Cubic Ca2ScCuO6 from first principles

This crystal was built from Sr2ScAuO6 (Fm-3m) by replacing Au by Cu, then replacing Sr by Ca.

The geometry is from r2SCAN (VASP, 520 eV cutoff) under symmetry constraints. Values from PBEsol (VASP), LDA+U (GPAW; U = 5.0 eV on Cu 3d) and the machine-learned potential SevenNet-0 follow a separate relaxation.

Computing times, on virtual CPUs of a shared Intel Xeon server
Method | k-points | One run
r2SCAN (VASP) | 7×7×7 | not given
r2SCAN (GPAW) | 7×7×7 | 7.4 min on 8 CPUs
PBEsol (VASP) | 7×7×7 | not given
LDA+U (GPAW) | 7×7×7 | 1.8 min on 2 CPUs
MS-PBEl (VASP) | 7×7×7 | not given
MS2 (GPAW) | 7×7×7 | 2.7 min on 4 CPUs
HSE06 (VASP) | 6×6×6 | not given
SevenNet-0 | n/a | under 1 s on 1 CPU
PBEsol+DMFT (w2dynamics) | 12×12×12 | not given
One run is the wall time to compute the 10-atom cell from scratch, at fixed geometry with those k-points, plus any analysis of its bands, orbitals and charges, which differs between methods. HSE06 (VASP) takes its exact exchange from every second k-point along each axis. DMFT's k-points and times are for primitive cells, which can have fewer atoms, and one run covers its bands and all the iterations of its loop.

A machine-learned potential finds that this structure, once disturbed, distorts and gains at least 78 meV per atom. The density of states is a broadened average over interpolated bands, and can be 20% or more from the value at the Fermi level itself.

The crystal is cubic (Fm-3m). Its primitive cell in extended XYZ format, in Å:
10
Lattice="0 3.8525 3.8525 3.8525 0 3.8525 3.8525 3.8525 0" pbc="T T T"
O 1.837 3.853 3.853
O 5.868 3.853 3.853
O 3.853 1.837 3.853
O 3.853 5.868 3.853
O 3.853 3.853 1.837
O 3.853 3.853 5.868
Sc 3.853 3.853 3.853
Ca 1.926 1.926 1.926
Ca 5.779 5.779 5.779
Cu 0 0 0

Formation energy (eV/atom): r2SCAN gives −2.245, PBEsol gives −2.100, SevenNet-0 gives −2.056
Volume per atom (Å³): r2SCAN gives 11.44, PBEsol gives 11.35, LDA+U gives 10.90, SevenNet-0 gives 11.91
Density of states within 0.4 eV of E_F (states/eV per atom): r2SCAN gives 0.38, PBEsol gives 0.47, LDA+U gives 0.43

It has no band gap in r2SCAN, and the states at the Fermi level are mainly O p. Dynamical mean-field theory (PBEsol+DMFT in w2dynamics; U = 9.4 eV and J = 0.98 eV on Cu d; a static U of 8 eV on O p) describes the paramagnet at 600 K. Such results depend on U and J, and a gap is typically 0.6 eV off. The paramagnet is an insulator, whose states are 1% Cu d just below the gap and 25% just above. It has a gap of about 1.0 eV and no large unscreened d moment.

At 0 K, PBEsol finds it unstable, with imaginary vibration at the zone centre (down to 200i cm⁻¹).